Relaxed structures: AgCu2O4

Biaxial strain was applied to AgCu2O4 in the (010) plane. Positive strain is tensile. Indices refer to the conventional cell of the ordered crystal (Imma). The atoms and the rest of the lattice relaxed, so that the only stress is the imposed one.

AgCu2O4 (Imma), relaxed in r2SCAN (VASP) (doubtful: two programs disagree under PBEsol):
{"group": "Imma", "cell": {"a": 5.985, "b": 10.115, "c": 5.856}, "sites": [["Ag", "4d", 0.25, 0.25, 0.75], ["Cu", "4b", 0, 0, 0.5], ["Cu", "4c", 0.25, 0.25, 0.25], ["O", "16j", 0.2278, 0.1243, 0.4794]]}

AgCu2O4 (Imma), -0.5% biaxial strain in the (010) plane, relaxed in r2SCAN (VASP) (doubtful: two programs disagree under PBEsol):
{"group": "Imma", "cell": {"a": 5.957, "b": 10.144, "c": 5.827}, "sites": [["Ag", "4d", 0.25, 0.25, 0.75], ["Cu", "4b", 0, 0, 0.5], ["Cu", "4c", 0.25, 0.25, 0.25], ["O", "16j", 0.2286, 0.1242, 0.4797]]}

AgCu2O4 (Imma), -0.5% biaxial strain in the (010) plane, relaxed in PBEsol (VASP) (doubtful: two programs disagree under PBEsol):
{"group": "Imma", "cell": {"a": 5.92, "b": 10.092, "c": 5.829}, "sites": [["Ag", "4d", 0.25, 0.25, 0.75], ["Cu", "4b", 0, 0, 0.5], ["Cu", "4c", 0.25, 0.25, 0.25], ["O", "16j", 0.231, 0.1238, 0.4809]]}

AgCu2O4 (Imma), -1% biaxial strain in the (010) plane, relaxed in r2SCAN (VASP) (doubtful: two programs disagree under PBEsol):
{"group": "Imma", "cell": {"a": 5.927, "b": 10.174, "c": 5.798}, "sites": [["Ag", "4d", 0.25, 0.25, 0.75], ["Cu", "4b", 0, 0, 0.5], ["Cu", "4c", 0.25, 0.25, 0.25], ["O", "16j", 0.2295, 0.124, 0.4799]]}

AgCu2O4 (Imma), -1% biaxial strain in the (010) plane, relaxed in PBEsol (VASP) (doubtful: two programs disagree under PBEsol):
{"group": "Imma", "cell": {"a": 5.89, "b": 10.122, "c": 5.8}, "sites": [["Ag", "4d", 0.25, 0.25, 0.75], ["Cu", "4a", 0, 0, 0], ["Cu", "4c", 0.25, 0.25, 0.25], ["O", "16j", 0.2319, 0.1237, 0.0189]]}

AgCu2O4 (Imma), -1.5% biaxial strain in the (010) plane, relaxed in r2SCAN (VASP) (doubtful: two programs disagree under PBEsol):
{"group": "Imma", "cell": {"a": 5.897, "b": 10.204, "c": 5.769}, "sites": [["Ag", "4d", 0.25, 0.25, 0.75], ["Cu", "4b", 0, 0, 0.5], ["Cu", "4c", 0.25, 0.25, 0.25], ["O", "16j", 0.2304, 0.1239, 0.4802]]}

AgCu2O4 (Imma), -1.5% biaxial strain in the (010) plane, relaxed in PBEsol (VASP) (doubtful: two programs disagree under PBEsol):
{"group": "Imma", "cell": {"a": 5.861, "b": 10.153, "c": 5.77}, "sites": [["Ag", "4d", 0.25, 0.25, 0.75], ["Cu", "4a", 0, 0, 0], ["Cu", "4c", 0.25, 0.25, 0.25], ["O", "16j", 0.2329, 0.1235, 0.0187]]}

AgCu2O4 (Imma), -1.5% biaxial strain in the (010) plane, other dimensions held, relaxed in r2SCAN (VASP) (doubtful: two programs disagree under PBEsol):
{"group": "Imma", "cell": {"a": 5.897, "b": 10.115, "c": 5.769}, "sites": [["Ag", "4d", 0.25, 0.25, 0.75], ["Cu", "4b", 0, 0, 0.5], ["Cu", "4c", 0.25, 0.25, 0.25], ["O", "16j", 0.2313, 0.1234, 0.4799]]}

AgCu2O4 (Imma), -1.5% biaxial strain in the (010) plane, other dimensions held, relaxed in PBEsol (VASP) (doubtful: two programs disagree under PBEsol):
{"group": "Imma", "cell": {"a": 5.861, "b": 10.061, "c": 5.77}, "sites": [["Ag", "4d", 0.25, 0.25, 0.75], ["Cu", "4a", 0, 0, 0], ["Cu", "4c", 0.25, 0.25, 0.25], ["O", "16j", 0.234, 0.123, 0.019]]}
